Relaxed structures: Fe2CoNi3B6

Biaxial strain was applied to Fe2CoNi3B6 in the (010) plane. Positive strain is tensile. Indices refer to the conventional cell of the ordered crystal (Amm2). The atoms and the rest of the lattice relaxed, so that the only stress is the imposed one.

Fe2CoNi3B6 (Amm2), -0.75% biaxial strain in the (010) plane, spin-polarized, relaxed in PBEsol (VASP):
{"group": "Amm2", "cell": {"a": 2.975, "b": 8.627, "c": 7.208}, "sites": [["B", "2a", 0, 0, 0.5708], ["B", "2b", 0.5, 0, 0.4282], ["B", "4d", 0, 0.1666, 0.0708], ["B", "4e", 0.5, 0.1666, 0.9277], ["Co", "2a", 0, 0, 0.8578], ["Fe", "4d", 0, 0.1668, 0.3578], ["Ni", "2b", 0.5, 0, 0.1425], ["Ni", "4e", 0.5, 0.1663, 0.6441]]}

Fe2CoNi3B6 (Amm2), -1.5% biaxial strain in the (010) plane, spin-polarized, relaxed in PBEsol (VASP):
{"group": "Amm2", "cell": {"a": 2.952, "b": 8.709, "c": 7.153}, "sites": [["B", "2a", 0, 0, 0.5712], ["B", "2b", 0.5, 0, 0.428], ["B", "4d", 0, 0.1667, 0.0709], ["B", "4e", 0.5, 0.1668, 0.9275], ["Co", "2a", 0, 0, 0.8578], ["Fe", "4d", 0, 0.1663, 0.3578], ["Ni", "2b", 0.5, 0, 0.1422], ["Ni", "4e", 0.5, 0.1662, 0.6442]]}

Fe2CoNi3B6 (Amm2), -2.25% biaxial strain in the (010) plane, spin-polarized, relaxed in PBEsol (VASP):
{"group": "Amm2", "cell": {"a": 2.93, "b": 8.791, "c": 7.099}, "sites": [["B", "2a", 0, 0, 0.5713], ["B", "2b", 0.5, 0, 0.4278], ["B", "4d", 0, 0.1668, 0.071], ["B", "4e", 0.5, 0.1671, 0.9273], ["Co", "2a", 0, 0, 0.8579], ["Fe", "4d", 0, 0.1659, 0.3579], ["Ni", "2b", 0.5, 0, 0.1419], ["Ni", "4e", 0.5, 0.1661, 0.6443]]}

Fe2CoNi3B6 (Amm2), -2.25% biaxial strain in the (010) plane, other dimensions held, spin-polarized, relaxed in PBEsol (VASP):
{"group": "Amm2", "cell": {"a": 2.93, "b": 8.543, "c": 7.099}, "sites": [["B", "2a", 0, 0, 0.5713], ["B", "2b", 0.5, 0, 0.4276], ["B", "4d", 0, 0.1667, 0.0715], ["B", "4e", 0.5, 0.1668, 0.9271], ["Co", "2a", 0, 0, 0.8574], ["Fe", "4d", 0, 0.1664, 0.3576], ["Ni", "2b", 0.5, 0, 0.1425], ["Ni", "4e", 0.5, 0.1663, 0.6444]]}
